Tetragonal HfPd2Cu from first principles

This crystal was modelled from HfPd2Cu (I4/mmm) by relaxing it anew from a structure of space group P4/mmm.

We optimised the atoms and lattice with plane-wave r2SCAN in VASP, keeping the symmetry. We then ran the hybrid HSE06 (VASP) and RPA@r2SCAN (VASP) on the result. For comparison we relaxed it with PBEsol (VASP).

Computing times, on virtual CPUs of a shared Intel Xeon server
Method | k-points | One run
r2SCAN (VASP) | 11×11×7 | not given
r2SCAN (GPAW) | 11×11×7 | 6.6 min on 2 CPUs
PBEsol (VASP) | 11×11×7 | not given
TPSS (VASP) | 11×11×7 | not given
HSE06 (VASP) | 10×10×6 | not given
RPA@r2SCAN (VASP) | n/a | not given
One run is the wall time to compute the 4-atom cell from scratch, at fixed geometry with those k-points, plus any analysis of its bands, orbitals and charges, which differs between methods. HSE06 (VASP) takes its exact exchange from every second k-point along each axis. The RPA's time for a cell covers about twenty starts of its program, on the primitive cell and several k-meshes, which count as one run.

The RPA's numerical error is about 5 meV per atom in a crystal with a clear gap and 15 in one without, or at times three times that, so it doesn't resolve smaller differences. The Fermi velocity is from interpolated bands, which at times puts it 10 to 20% too low. HSE06 tends to make a metal's bands too wide and its moments too large, so a GGA is often nearer to measurement. The density of states is a broadened average over interpolated bands, and can be 20% or more from the value at the Fermi level itself.

The crystal is tetragonal (P4/mmm). Its primitive cell in extended XYZ format, in Å:
4
Lattice="3.3431 0 0 0 3.3431 0 0 0 5.5839" pbc="T T T"
Cu 0 0 2.792
Pd 1.672 1.672 1.456
Pd 1.672 1.672 4.128
Hf 0 0 0

Property | r2SCAN | HSE06 | PBEsol | RPA@r2SCAN
Formation energy (eV/atom) | −0.595 | n/a | −0.582 | −0.610
Volume per atom (Å³) | 15.60 | n/a | 15.28 | n/a
Density of states at E_F (states/eV per atom) | 0.29 | 0.21 | 0.31 | n/a
Mean Fermi velocity (10⁵ m/s) | 6.8 | 9.3 | 6.2 | n/a

It has no band gap in r2SCAN. It has none in HSE06 either.

At 0 K, the machine-learned potential PET-MAD-S 1.6 finds it unstable, with imaginary vibration in a supercell of 16 atoms (down to 27i cm⁻¹). In r2SCAN another structure, of space group I4/mmm, lies 68 meV/atom lower. In RPA@r2SCAN (VASP), at the r2SCAN geometry, another structure, of space group I4/mmm, lies 56 meV/atom lower. Between two structures, the frozen 4f shell of Hf can add up to 5 meV per atom for each 1% by which their volumes differ.